Computed properties of BaTi2N3 (Immm)

BaTi2N3 was derived from CaTi2N3 (Immm) by replacing Ca by Ba.

Our DFT code relaxed the cell in r2SCAN, with our DFT code's soft PAW datasets, plane waves to 500 eV, Gaussian smearing of 0.1 eV. A copy was also relaxed with the hybrid HSE06 (our DFT code).

Computing times, on virtual CPUs of a shared AMD EPYC server
Method | k-points | One run
r2SCAN (our DFT code) | 12×12×12 | 94 s on 1 CPU
TM (VASP) | 12×12×12 | not given
r2SCAN+SOC (our DFT code) | 12×12×12 | 1.8 min on 4 CPUs
HSE03 (our DFT code) | 10×10×10 | 35 s on 8 CPUs
HSE06 (our DFT code) | 10×10×10 | 38 s on 8 CPUs
One run is the wall time to compute the 6-atom cell from scratch, at fixed geometry with those k-points, plus any analysis of its bands, orbitals and charges, which differs between methods.

The plasma energy is the unscreened one, from the bands' slopes on the Fermi surface, which was sampled on a fine grid of its own, and not on the k-mesh. It is not the plasmon's energy, which is shifted by transitions between bands. Among metals that have been measured, Drude fits to optical data mostly come within 10% of such values for simple and noble metals. They are up to about 40% lower for transition metals and their compounds, and lower still for strongly correlated ones. The mean over directions is a root mean square. The resistivity is only the part that phonons cause in a perfect, ordered crystal, by the Boltzmann equation with harmonic phonons and no thermal expansion. In tests, half of 74 compounds measured 1.1 to 2 times r2SCAN's value, or 1.2 to 2.1 times PBEsol's, in part from their defects. A quarter measured more, carbides often several times as much, and a few about a third less than was computed. The mean over directions is the inverse of the mean conductivity, and is near a polycrystal's value. HSE06 tends to make a metal's bands too wide and its moments too large, so a GGA is often nearer to measurement.

Orthorhombic, Immm (No. 71), with a = 3.656 Å, b = 4.222 Å, c = 10.385 Å
N 2c (0, 0, 1/2), 4j (1/2, 0, 0.2223)
Ba 2a (0, 0, 0)
Ti 4i (0, 0, 0.3112)

At 0 K, r2SCAN finds no imaginary vibration in a supercell of 384 atoms.

Property | Method and value
Formation energy (eV/atom) | r2SCAN gives −1.576, HSE06 gives −1.424
Volume per atom (Å³) | r2SCAN gives 13.36, HSE06 gives 13.14
Resistivity from phonons at 300 K (mean over directions), in μΩ cm | r2SCAN gives 52.3
Drude plasma energy (mean over directions), in eV | r2SCAN gives 3.13

It has no band gap in r2SCAN, and the states at the Fermi level are mainly Ti d. It has none in HSE03 or HSE06 either.